Computed properties of CaIn2Ga2 (I4/mmm)

The starting structure is a calculated one from the Alexandria database (agm002141364).

Our DFT code relaxed the cell in r2SCAN, with our DFT code's soft PAW datasets, plane waves to 500 eV, Gaussian smearing of 0.1 eV. A copy was also relaxed with PBEsol (our DFT code) and the machine-learned potential PET-OMat-S.

Computing times, on virtual CPUs of a shared AMD EPYC server
Method | k-points | One run
r2SCAN (our DFT code) | 9×9×9 | 33 s on 1 CPU
r2SCAN (VASP) | 9×9×9 | not given
PBEsol (our DFT code) | 9×9×9 | 21 s on 1 CPU
mTASK (VASP) | 9×9×9 | not given
HSE06 (our DFT code) | 9×9×9 | 34 s on 8 CPUs
HISS (our DFT code) | 9×9×9 | 41 s on 8 CPUs
PET-OMat-S | n/a | under 1 s on 1 CPU
One run is the wall time to compute the 5-atom cell from scratch, at fixed geometry with those k-points, plus any analysis of its bands, orbitals and charges, which differs between methods.

The density of states is a broadened average over interpolated bands, and can be 20% or more from the value at the Fermi level itself.

data_CaIn2Ga2
_symmetry_space_group_name_H-M 'I4/mmm'
_symmetry_Int_Tables_number 139
_cell_length_a 4.589
_cell_length_b 4.589
_cell_length_c 11.245
_cell_angle_alpha 90
_cell_angle_beta 90
_cell_angle_gamma 90
loop_
_atom_site_label
_atom_site_fract_x
_atom_site_fract_y
_atom_site_fract_z
Ca1 0 0 0
Ga1 0 0 0.3921
In1 0 0.5 0.25

At 0 K, PBEsol finds it unstable against strain.

Property | Method and value
Formation energy (eV/atom) | r2SCAN gives −0.349, PBEsol gives −0.292, PET-OMat-S gives −0.272
Volume per atom (Å³) | r2SCAN gives 23.68, PBEsol gives 23.29, PET-OMat-S gives 24.82
Density of states at E_F (states/eV per atom) | r2SCAN gives 0.24, PBEsol gives 0.29
Highest phonon at Γ (cm⁻¹) | PBEsol gives 248, PET-OMat-S gives 224

It has no band gap in r2SCAN. It has none in HSE06 or HISS either. r2SCAN+D4 in our DFT code has no result, as its dispersion term jumps near this geometry.